Relaxed structures: MgHg4S3Te2

In MgHg4S3Te2, every Mg atom was replaced by Be, Ca or Cd. Each began in the structure of MgHg4S3Te2, and the atoms and the lattice relaxed within its symmetry.

MgHg4S3Te2 (R3m), relaxed in N12 (VASP):
{"group": "R3m", "cell": {"a": 4.335, "c": 53.408}, "sites": [["Hg", "3a", 0, 0, 0.2689], ["Hg", "3a", 0, 0, 0.5397], ["Hg", "3a", 0, 0, 0.7258], ["Hg", "3a", 0, 0, 0.9976], ["Mg", "3a", 0, 0, 0.1339], ["S", "3a", 0, 0, 0.2209], ["S", "3a", 0, 0, 0.6784], ["S", "3a", 0, 0, 0.9497], ["Te", "3a", 0, 0, 0.0817], ["Te", "3a", 0, 0, 0.4867]]}

MgHg4S3Te2 (R3m), relaxed in r2SCAN+rVV10 (our DFT code):
{"group": "R3m", "cell": {"a": 4.327, "c": 53.23}, "sites": [["Hg", "3a", 0, 0, 0.2693], ["Hg", "3a", 0, 0, 0.5403], ["Hg", "3a", 0, 0, 0.7253], ["Hg", "3a", 0, 0, 0.9976], ["Mg", "3a", 0, 0, 0.1339], ["S", "3a", 0, 0, 0.2211], ["S", "3a", 0, 0, 0.6779], ["S", "3a", 0, 0, 0.9494], ["Te", "3a", 0, 0, 0.0814], ["Te", "3a", 0, 0, 0.4871]]}

BeHg4S3Te2 (R3m), relaxed in PBEsol (our DFT code):
{"group": "R3m", "cell": {"a": 4.188, "c": 52.035}, "sites": [["Be", "3a", 0, 0, 0.1343], ["Hg", "3a", 0, 0, 0.2671], ["Hg", "3a", 0, 0, 0.535], ["Hg", "3a", 0, 0, 0.7293], ["Hg", "3a", 0, 0, 0.9985], ["S", "3a", 0, 0, 0.2185], ["S", "3a", 0, 0, 0.6816], ["S", "3a", 0, 0, 0.95], ["Te", "3a", 0, 0, 0.0879], ["Te", "3a", 0, 0, 0.481]]}

BeHg4S3Te2 (R3m), relaxed in r2SCAN+rVV10 (our DFT code):
{"group": "R3m", "cell": {"a": 4.201, "c": 52.287}, "sites": [["Be", "3a", 0, 0, 0.8658], ["Hg", "3a", 0, 0, 0.0015], ["Hg", "3a", 0, 0, 0.2708], ["Hg", "3a", 0, 0, 0.4651], ["Hg", "3a", 0, 0, 0.7329], ["S", "3a", 0, 0, 0.0499], ["S", "3a", 0, 0, 0.3184], ["S", "3a", 0, 0, 0.7814], ["Te", "3a", 0, 0, 0.5188], ["Te", "3a", 0, 0, 0.9121]]}

BeHg4S3Te2 (R3m), relaxed in HSE06 (our DFT code):
{"group": "R3m", "cell": {"a": 4.228, "c": 52.249}, "sites": [["Be", "3a", 0, 0, 0.134], ["Hg", "3a", 0, 0, 0.267], ["Hg", "3a", 0, 0, 0.5346], ["Hg", "3a", 0, 0, 0.7299], ["Hg", "3a", 0, 0, 0.9988], ["S", "3a", 0, 0, 0.2184], ["S", "3a", 0, 0, 0.6818], ["S", "3a", 0, 0, 0.9501], ["Te", "3a", 0, 0, 0.0878], ["Te", "3a", 0, 0, 0.4809]]}

CaHg4S3Te2 (R3m), unstable to distortion according to a learned potential, relaxed in PBEsol (our DFT code):
{"group": "R3m", "cell": {"a": 4.325, "c": 55.324}, "sites": [["Ca", "3a", 0, 0, 0.8675], ["Hg", "3a", 0, 0, 0.004], ["Hg", "3a", 0, 0, 0.2788], ["Hg", "3a", 0, 0, 0.456], ["Hg", "3a", 0, 0, 0.7299], ["S", "3a", 0, 0, 0.0501], ["S", "3a", 0, 0, 0.3242], ["S", "3a", 0, 0, 0.7761], ["Te", "3a", 0, 0, 0.5067], ["Te", "3a", 0, 0, 0.9233]]}

CaHg4S3Te2 (R3m), unstable to distortion according to a learned potential, relaxed in r2SCAN+rVV10 (our DFT code):
{"group": "R3m", "cell": {"a": 4.352, "c": 55.309}, "sites": [["Ca", "3a", 0, 0, 0.1326], ["Hg", "3a", 0, 0, 0.2703], ["Hg", "3a", 0, 0, 0.5442], ["Hg", "3a", 0, 0, 0.7211], ["Hg", "3a", 0, 0, 0.996], ["S", "3a", 0, 0, 0.2239], ["S", "3a", 0, 0, 0.6755], ["S", "3a", 0, 0, 0.9497], ["Te", "3a", 0, 0, 0.0766], ["Te", "3a", 0, 0, 0.4932]]}

CaHg4S3Te2 (R3m), unstable to distortion according to a learned potential, relaxed in HSE06 (our DFT code):
{"group": "R3m", "cell": {"a": 4.381, "c": 55.484}, "sites": [["Ca", "3a", 0, 0, 0.1324], ["Hg", "3a", 0, 0, 0.27], ["Hg", "3a", 0, 0, 0.5436], ["Hg", "3a", 0, 0, 0.722], ["Hg", "3a", 0, 0, 0.9962], ["S", "3a", 0, 0, 0.2237], ["S", "3a", 0, 0, 0.676], ["S", "3a", 0, 0, 0.9499], ["Te", "3a", 0, 0, 0.0766], ["Te", "3a", 0, 0, 0.4929]]}

CdHg4S3Te2 (R3m), relaxed in r2SCAN (our DFT code):
{"group": "R3m", "cell": {"a": 4.366, "c": 53.75}, "sites": [["Cd", "3a", 0, 0, 0.1331], ["Hg", "3a", 0, 0, 0.2694], ["Hg", "3a", 0, 0, 0.5409], ["Hg", "3a", 0, 0, 0.7251], ["Hg", "3a", 0, 0, 0.9974], ["S", "3a", 0, 0, 0.2214], ["S", "3a", 0, 0, 0.6778], ["S", "3a", 0, 0, 0.9496], ["Te", "3a", 0, 0, 0.0807], ["Te", "3a", 0, 0, 0.4879]]}

CdHg4S3Te2 (R3m), relaxed in PBEsol (our DFT code):
{"group": "R3m", "cell": {"a": 4.32, "c": 53.335}, "sites": [["Cd", "3a", 0, 0, 0.1329], ["Hg", "3a", 0, 0, 0.2694], ["Hg", "3a", 0, 0, 0.5408], ["Hg", "3a", 0, 0, 0.7251], ["Hg", "3a", 0, 0, 0.9975], ["S", "3a", 0, 0, 0.2214], ["S", "3a", 0, 0, 0.6779], ["S", "3a", 0, 0, 0.9496], ["Te", "3a", 0, 0, 0.0808], ["Te", "3a", 0, 0, 0.4879]]}

CdHg4S3Te2 (R3m), relaxed in N12 (VASP):
{"group": "R3m", "cell": {"a": 4.353, "c": 53.603}, "sites": [["Cd", "3a", 0, 0, 0.8668], ["Hg", "3a", 0, 0, 0.0025], ["Hg", "3a", 0, 0, 0.2746], ["Hg", "3a", 0, 0, 0.4596], ["Hg", "3a", 0, 0, 0.7309], ["S", "3a", 0, 0, 0.0503], ["S", "3a", 0, 0, 0.3219], ["S", "3a", 0, 0, 0.7788], ["Te", "3a", 0, 0, 0.5124], ["Te", "3a", 0, 0, 0.919]]}

CdHg4S3Te2 (R3m), relaxed in r2SCAN+rVV10 (our DFT code):
{"group": "R3m", "cell": {"a": 4.338, "c": 53.429}, "sites": [["Cd", "3a", 0, 0, 0.867], ["Hg", "3a", 0, 0, 0.0025], ["Hg", "3a", 0, 0, 0.2751], ["Hg", "3a", 0, 0, 0.4589], ["Hg", "3a", 0, 0, 0.7304], ["S", "3a", 0, 0, 0.0505], ["S", "3a", 0, 0, 0.3224], ["S", "3a", 0, 0, 0.7785], ["Te", "3a", 0, 0, 0.5119], ["Te", "3a", 0, 0, 0.9193]]}

CdHg4S3Te2 (R3m), relaxed in HSE06 (our DFT code):
{"group": "R3m", "cell": {"a": 4.367, "c": 53.623}, "sites": [["Cd", "3a", 0, 0, 0.867], ["Hg", "3a", 0, 0, 0.0024], ["Hg", "3a", 0, 0, 0.2743], ["Hg", "3a", 0, 0, 0.4598], ["Hg", "3a", 0, 0, 0.7308], ["S", "3a", 0, 0, 0.0503], ["S", "3a", 0, 0, 0.3219], ["S", "3a", 0, 0, 0.7787], ["Te", "3a", 0, 0, 0.5122], ["Te", "3a", 0, 0, 0.9194]]}

CdHg4S3Te2 (R3m), relaxed in LDA (CP2K):
{"group": "R3m", "cell": {"a": 4.291, "c": 52.96}, "sites": [["Cd", "3a", 0, 0, 0.133], ["Hg", "3a", 0, 0, 0.2695], ["Hg", "3a", 0, 0, 0.5412], ["Hg", "3a", 0, 0, 0.7248], ["Hg", "3a", 0, 0, 0.9974], ["S", "3a", 0, 0, 0.2215], ["S", "3a", 0, 0, 0.6776], ["S", "3a", 0, 0, 0.9495], ["Te", "3a", 0, 0, 0.0808], ["Te", "3a", 0, 0, 0.4882]]}

CdHg4S3Te2 (R3m), held on the lattice of MgHg4S3Te2, relaxed in r2SCAN (our DFT code):
{"group": "R3m", "cell": {"a": 4.353, "c": 53.524}, "sites": [["Cd", "3a", 0, 0, 0.1331], ["Hg", "3a", 0, 0, 0.2695], ["Hg", "3a", 0, 0, 0.541], ["Hg", "3a", 0, 0, 0.7251], ["Hg", "3a", 0, 0, 0.9975], ["S", "3a", 0, 0, 0.2214], ["S", "3a", 0, 0, 0.6777], ["S", "3a", 0, 0, 0.9495], ["Te", "3a", 0, 0, 0.0807], ["Te", "3a", 0, 0, 0.488]]}

CdHg4S3Te2 (R3m), held on the lattice of MgHg4S3Te2, relaxed in PBEsol (our DFT code):
{"group": "R3m", "cell": {"a": 4.308, "c": 53.272}, "sites": [["Cd", "3a", 0, 0, 0.1329], ["Hg", "3a", 0, 0, 0.2694], ["Hg", "3a", 0, 0, 0.5409], ["Hg", "3a", 0, 0, 0.725], ["Hg", "3a", 0, 0, 0.9975], ["S", "3a", 0, 0, 0.2214], ["S", "3a", 0, 0, 0.6778], ["S", "3a", 0, 0, 0.9496], ["Te", "3a", 0, 0, 0.0808], ["Te", "3a", 0, 0, 0.488]]}

CdHg4S3Te2 (R3m), held on the lattice of MgHg4S3Te2, relaxed in r2SCAN+rVV10 (our DFT code):
{"group": "R3m", "cell": {"a": 4.327, "c": 53.237}, "sites": [["Cd", "3a", 0, 0, 0.867], ["Hg", "3a", 0, 0, 0.0025], ["Hg", "3a", 0, 0, 0.2751], ["Hg", "3a", 0, 0, 0.4588], ["Hg", "3a", 0, 0, 0.7304], ["S", "3a", 0, 0, 0.0506], ["S", "3a", 0, 0, 0.3225], ["S", "3a", 0, 0, 0.7785], ["Te", "3a", 0, 0, 0.5119], ["Te", "3a", 0, 0, 0.9193]]}

CdHg4S3Te2 (R3m), held on the lattice of MgHg4S3Te2, relaxed in HSE06 (our DFT code):
{"group": "R3m", "cell": {"a": 4.349, "c": 53.464}, "sites": [["Cd", "3a", 0, 0, 0.1329], ["Hg", "3a", 0, 0, 0.2692], ["Hg", "3a", 0, 0, 0.5403], ["Hg", "3a", 0, 0, 0.7256], ["Hg", "3a", 0, 0, 0.9976], ["S", "3a", 0, 0, 0.2214], ["S", "3a", 0, 0, 0.6781], ["S", "3a", 0, 0, 0.9497], ["Te", "3a", 0, 0, 0.0806], ["Te", "3a", 0, 0, 0.4878]]}
